Relaxed structures: Hf2Nb2WC5

One point defect at a time was put into Hf2Nb2WC5: Nb vacancy (site 1 of 2); O interstitial. The perfect cell has 40 atoms. Its lattice was held, and the atoms relaxed.

A neutral Nb vacancy (site 1 of 2) in Hf2Nb2WC5 (R3m), 40-atom cell, relaxed in r2SCAN:
{"group": "R3m", "cell": {"a": 6.39, "c": 39.019}, "sites": [["C", "3a", 0, 0, 0.2021], ["C", "3a", 0, 0, 0.4003], ["C", "3a", 0, 0, 0.599], ["C", "3a", 0, 0, 0.8052], ["C", "3a", 0, 0, 0.9974], ["C", "9b", 0.0022, 0.5011, 0.8029], ["C", "9b", 0.0054, 0.5027, 0.1987], ["C", "9b", 0.0117, 0.5058, 0.5973], ["C", "9b", 0.1668, 0.3335, 0.7342], ["C", "9b", 0.1731, 0.3462, 0.3315], ["Hf", "3a", 0, 0, 0.0996], ["Hf", "3a", 0, 0, 0.7004], ["Hf", "9b", 0, 0.5, 0.1022], ["Hf", "9b", 0.169, 0.3379, 0.031], ["Nb", "3a", 0, 0, 0.8942], ["Nb", "9b", 0.0042, 0.5021, 0.299], ["Nb", "9b", 0.0136, 0.5068, 0.9016], ["W", "3a", 0, 0, 0.5047], ["W", "9b", 0.1822, 0.3644, 0.8346]]}

A neutral Nb vacancy (site 1 of 2) in Hf2Nb2WC5 (R3m), 40-atom cell, relaxed in PBEsol:
{"group": "R3m", "cell": {"a": 6.348, "c": 38.778}, "sites": [["C", "3a", 0, 0, 0.0027], ["C", "3a", 0, 0, 0.1944], ["C", "3a", 0, 0, 0.4013], ["C", "3a", 0, 0, 0.5996], ["C", "3a", 0, 0, 0.798], ["C", "9b", 0, 0.5, 0.5992], ["C", "9b", 0.0112, 0.5056, 0.0022], ["C", "9b", 0.1671, 0.3342, 0.5303], ["C", "9b", 0.1686, 0.3372, 0.1345], ["C", "9b", 0.1716, 0.3433, 0.7356], ["Hf", "3a", 0, 0, 0.2998], ["Hf", "3a", 0, 0, 0.8998], ["Hf", "9b", 0.0038, 0.5019, 0.3022], ["Hf", "9b", 0.1668, 0.3335, 0.2313], ["Nb", "3a", 0, 0, 0.1048], ["Nb", "9b", 0.1683, 0.3366, 0.0345], ["Nb", "9b", 0.1726, 0.3452, 0.4322], ["W", "3a", 0, 0, 0.4961], ["W", "9b", 0.0267, 0.5133, 0.4984]]}

A neutral O interstitial in Hf2Nb2WC5 (R3m), 40-atom cell, relaxed in r2SCAN:
{"group": "R3m", "cell": {"a": 6.39, "c": 39.019}, "sites": [["C", "3a", 0, 0, 0.2009], ["C", "3a", 0, 0, 0.4005], ["C", "3a", 0, 0, 0.5973], ["C", "3a", 0, 0, 0.8065], ["C", "3a", 0, 0, 0.9906], ["C", "9b", 0.0013, 0.5006, 0.199], ["C", "9b", 0.0014, 0.5007, 0.5979], ["C", "9b", 0.0017, 0.5008, 0.9975], ["C", "9b", 0.0037, 0.5019, 0.8041], ["C", "9b", 0.0309, 0.5155, 0.404], ["Hf", "3a", 0, 0, 0.1], ["Hf", "3a", 0, 0, 0.7011], ["Hf", "9b", 0.1676, 0.3351, 0.436], ["Hf", "9b", 0.1713, 0.3426, 0.0322], ["Nb", "3a", 0, 0, 0.2974], ["Nb", "3a", 0, 0, 0.8972], ["Nb", "9b", 0.0053, 0.5026, 0.8986], ["Nb", "9b", 0.1679, 0.3359, 0.6313], ["O", "3a", 0, 0, 0.0469], ["W", "3a", 0, 0, 0.5039], ["W", "9b", 0.1781, 0.3562, 0.8353]]}

A neutral O interstitial in Hf2Nb2WC5 (R3m), 40-atom cell, relaxed in PBEsol:
{"group": "R3m", "cell": {"a": 6.348, "c": 38.778}, "sites": [["C", "3a", 0, 0, 0.0086], ["C", "3a", 0, 0, 0.1937], ["C", "3a", 0, 0, 0.4027], ["C", "3a", 0, 0, 0.5995], ["C", "3a", 0, 0, 0.7993], ["C", "9b", 0.1671, 0.3341, 0.1343], ["C", "9b", 0.1674, 0.3349, 0.336], ["C", "9b", 0.1675, 0.335, 0.5292], ["C", "9b", 0.1675, 0.335, 0.7354], ["C", "9b", 0.182, 0.3641, 0.9297], ["Hf", "3a", 0, 0, 0.2997], ["Hf", "3a", 0, 0, 0.8988], ["Hf", "9b", 0.0007, 0.5003, 0.8975], ["Hf", "9b", 0.0091, 0.5045, 0.3013], ["Nb", "3a", 0, 0, 0.1019], ["Nb", "3a", 0, 0, 0.7029], ["Nb", "9b", 0.0022, 0.5011, 0.7021], ["Nb", "9b", 0.169, 0.338, 0.4346], ["O", "3a", 0, 0, 0.952], ["W", "3a", 0, 0, 0.4972], ["W", "9b", 0.0178, 0.5089, 0.4978]]}
